Relaxed structures: Ba4Au2AsP

In Ba4Au2AsP, every Au atom was replaced by Cu or Ag. Each began in the structure of Ba4Au2AsP, and the atoms and the lattice relaxed within its symmetry.

Ba4Au2AsP (P2/m), relaxed in PBEsol:
{"group": "P2/m", "cell": {"a": 7.886, "b": 4.692, "c": 8.131, "beta": 110.08}, "sites": [["As", "1e", 0.5, 0.5, 0], ["Au", "1a", 0, 0, 0], ["Au", "1f", 0, 0.5, 0.5], ["Ba", "2m", 0.272, 0, 0.7532], ["Ba", "2n", 0.2734, 0.5, 0.2618], ["P", "1g", 0.5, 0, 0.5]]}

Ba4Au2AsP (P2/m), relaxed in HISS:
{"group": "P2/m", "cell": {"a": 8.24, "b": 4.754, "c": 8.263, "beta": 109.37}, "sites": [["As", "1f", 0, 0.5, 0.5], ["Au", "1a", 0, 0, 0], ["Au", "1e", 0.5, 0.5, 0], ["Ba", "2m", 0.2428, 0, 0.7162], ["Ba", "2n", 0.2658, 0.5, 0.2852], ["P", "1g", 0.5, 0, 0.5]]}

Ba4Cu2AsP (P2/m), relaxed in PBEsol:
{"group": "P2/m", "cell": {"a": 7.887, "b": 4.684, "c": 8.118, "beta": 110.04}, "sites": [["As", "1e", 0.5, 0.5, 0], ["Ba", "2m", 0.2722, 0, 0.7529], ["Ba", "2n", 0.2737, 0.5, 0.2622], ["Cu", "1a", 0, 0, 0], ["Cu", "1f", 0, 0.5, 0.5], ["P", "1g", 0.5, 0, 0.5]]}

Ba4Cu2AsP (P2/m), relaxed in HISS:
{"group": "P2/m", "cell": {"a": 8.24, "b": 4.752, "c": 8.425, "beta": 108.98}, "sites": [["As", "1f", 0, 0.5, 0.5], ["Ba", "2m", 0.2414, 0, 0.7116], ["Ba", "2n", 0.2676, 0.5, 0.29], ["Cu", "1a", 0, 0, 0], ["Cu", "1e", 0.5, 0.5, 0], ["P", "1g", 0.5, 0, 0.5]]}

Ba4Ag2AsP (P2/m), relaxed in PBEsol:
{"group": "P2/m", "cell": {"a": 8.112, "b": 4.679, "c": 8.31, "beta": 108.97}, "sites": [["Ag", "1a", 0, 0, 0], ["Ag", "1e", 0.5, 0.5, 0], ["As", "1f", 0, 0.5, 0.5], ["Ba", "2m", 0.243, 0, 0.7158], ["Ba", "2n", 0.2663, 0.5, 0.286], ["P", "1g", 0.5, 0, 0.5]]}

Ba4Ag2AsP (P2/m), relaxed in HISS:
{"group": "P2/m", "cell": {"a": 8.261, "b": 4.762, "c": 8.685, "beta": 108.41}, "sites": [["Ag", "1a", 0, 0, 0], ["Ag", "1e", 0.5, 0.5, 0], ["As", "1f", 0, 0.5, 0.5], ["Ba", "2m", 0.2389, 0, 0.7043], ["Ba", "2n", 0.2701, 0.5, 0.2974], ["P", "1g", 0.5, 0, 0.5]]}

Ba4Cu2AsP (P2/m), held on the lattice of Ba4Au2AsP, relaxed in r2SCAN:
{"group": "P2/m", "cell": {"a": 8.106, "b": 4.76, "c": 8.247, "beta": 109.82}, "sites": [["As", "1e", 0.5, 0.5, 0], ["Ba", "2m", 0.2777, 0, 0.7551], ["Ba", "2n", 0.279, 0.5, 0.2636], ["Cu", "1a", 0, 0, 0], ["Cu", "1f", 0, 0.5, 0.5], ["P", "1g", 0.5, 0, 0.5]]}

Ba4Cu2AsP (P2/m), held on the lattice of Ba4Au2AsP, relaxed in PBEsol:
{"group": "P2/m", "cell": {"a": 7.885, "b": 4.692, "c": 8.131, "beta": 110.09}, "sites": [["As", "1e", 0.5, 0.5, 0], ["Ba", "2m", 0.2724, 0, 0.753], ["Ba", "2n", 0.2738, 0.5, 0.2623], ["Cu", "1a", 0, 0, 0], ["Cu", "1f", 0, 0.5, 0.5], ["P", "1g", 0.5, 0, 0.5]]}

Ba4Cu2AsP (P2/m), held on the lattice of Ba4Au2AsP, relaxed in HISS:
{"group": "P2/m", "cell": {"a": 8.242, "b": 4.754, "c": 8.26, "beta": 109.39}, "sites": [["As", "1f", 0, 0.5, 0.5], ["Ba", "2m", 0.2424, 0, 0.7145], ["Ba", "2n", 0.2666, 0.5, 0.2869], ["Cu", "1a", 0, 0, 0], ["Cu", "1e", 0.5, 0.5, 0], ["P", "1g", 0.5, 0, 0.5]]}
